Relaxed structures: Ga5AlN6

Biaxial strain was applied to Ga5AlN6 in the (0001) plane. Positive strain is tensile. The atoms and the rest of the lattice relaxed, so that the only stress is the imposed one.

Ga5AlN6 (P3m1), +0.8% biaxial strain in the (0001) plane, relaxed in PBEsol (VASP):
{"group": "P3m1", "cell": {"a": 3.195, "c": 15.404}, "sites": [["Al", "1b", "1/3", "2/3", 0.001], ["Ga", "1b", "1/3", "2/3", 0.3328], ["Ga", "1b", "1/3", "2/3", 0.6686], ["Ga", "1c", "2/3", "1/3", 0.1648], ["Ga", "1c", "2/3", "1/3", 0.5007], ["Ga", "1c", "2/3", "1/3", 0.8364], ["N", "1b", "1/3", "2/3", 0.2058], ["N", "1b", "1/3", "2/3", 0.5415], ["N", "1b", "1/3", "2/3", 0.8779], ["N", "1c", "2/3", "1/3", 0.0375], ["N", "1c", "2/3", "1/3", 0.3736], ["N", "1c", "2/3", "1/3", 0.7094]]}

Ga5AlN6 (P3m1), +1.6% biaxial strain in the (0001) plane, relaxed in PBEsol (VASP):
{"group": "P3m1", "cell": {"a": 3.22, "c": 15.344}, "sites": [["Al", "1b", "1/3", "2/3", 0.0013], ["Ga", "1b", "1/3", "2/3", 0.3331], ["Ga", "1b", "1/3", "2/3", 0.6689], ["Ga", "1c", "2/3", "1/3", 0.1651], ["Ga", "1c", "2/3", "1/3", 0.501], ["Ga", "1c", "2/3", "1/3", 0.8367], ["N", "1b", "1/3", "2/3", 0.2055], ["N", "1b", "1/3", "2/3", 0.5412], ["N", "1b", "1/3", "2/3", 0.8776], ["N", "1c", "2/3", "1/3", 0.0372], ["N", "1c", "2/3", "1/3", 0.3733], ["N", "1c", "2/3", "1/3", 0.7091]]}

Ga5AlN6 (P3m1), +2.4% biaxial strain in the (0001) plane, relaxed in PBEsol (VASP):
{"group": "P3m1", "cell": {"a": 3.246, "c": 15.284}, "sites": [["Al", "1b", "1/3", "2/3", 0.0016], ["Ga", "1b", "1/3", "2/3", 0.3334], ["Ga", "1b", "1/3", "2/3", 0.6692], ["Ga", "1c", "2/3", "1/3", 0.1654], ["Ga", "1c", "2/3", "1/3", 0.5013], ["Ga", "1c", "2/3", "1/3", 0.8371], ["N", "1b", "1/3", "2/3", 0.2051], ["N", "1b", "1/3", "2/3", 0.5409], ["N", "1b", "1/3", "2/3", 0.8773], ["N", "1c", "2/3", "1/3", 0.0369], ["N", "1c", "2/3", "1/3", 0.373], ["N", "1c", "2/3", "1/3", 0.7088]]}

Ga5AlN6 (P3m1), +2.4% biaxial strain in the (0001) plane, other dimensions held, relaxed in PBEsol (VASP):
{"group": "P3m1", "cell": {"a": 3.246, "c": 15.464}, "sites": [["Al", "1b", "1/3", "2/3", 0.0012], ["Ga", "1b", "1/3", "2/3", 0.3331], ["Ga", "1b", "1/3", "2/3", 0.6689], ["Ga", "1c", "2/3", "1/3", 0.165], ["Ga", "1c", "2/3", "1/3", 0.501], ["Ga", "1c", "2/3", "1/3", 0.8366], ["N", "1b", "1/3", "2/3", 0.2055], ["N", "1b", "1/3", "2/3", 0.5413], ["N", "1b", "1/3", "2/3", 0.8776], ["N", "1c", "2/3", "1/3", 0.0373], ["N", "1c", "2/3", "1/3", 0.3734], ["N", "1c", "2/3", "1/3", 0.7091]]}
